Computed properties of Sn3ZnO4 (R3m)

Sn3ZnO4 was built from Sn3GeO4 (Cm; itself made from SnO by substitution) by replacing Ge by Zn.

VASP relaxed the cell in rev-vdW-DF2, with PBE PAW potentials (O, Zn, Sn_d), a 520 eV cutoff, Gaussian smearing of 0.02 eV.

Computing times, on virtual CPUs of a shared server
Method | k-points | One run
rev-vdW-DF2 (VASP) | 8×8×2 | 2.5 min on 2 CPUs
One run is the wall time to compute the 8-atom cell from scratch, at fixed geometry with those k-points, plus any analysis of its bands, orbitals and charges, which differs between methods.

An atom moved by 1.3 Å as the cell relaxed, so its bonds may not be those that it was built with. The cell's proportions changed by 62% as it relaxed. A machine-learned potential finds that this structure, once disturbed, distorts and gains at least 78 meV per atom. In rev-vdW-DF2, the valence edge lies off the points of symmetry and was only roughly located, which at times puts the hole mass 10% or more off.

The crystal is trigonal (R3m). Its primitive cell in POSCAR format:
Sn3ZnO4
1.0
3.2292 -1.8704 0.2605
3.2292 1.8704 0.2605
1.2508 0 11.3543
O Zn Sn
4 1 3
Direct
0.2676 0.2676 0.0618
0.7811 0.7811 0.5214
0.8882 0.8882 0.2001
0.0631 0.0631 0.6753
0.1229 0.1229 0.496
0.9577 0.9577 0.9914
0.2041 0.2041 0.2524
0.7154 0.7154 0.7184

Property | rev-vdW-DF2
Band gap (eV) | 1.20
Formation energy (eV/atom) | −1.281
Volume per atom (Å³) | 16.99
Harmonic-mean electron mass (m_e) | 0.642
Harmonic-mean hole mass (m_e) | 1.54

In rev-vdW-DF2 the gap is indirect; the valence edge is mainly O p and Sn s.

At 0 K, local-orbital LDA in the program SIESTA finds no imaginary vibration at the zone centre.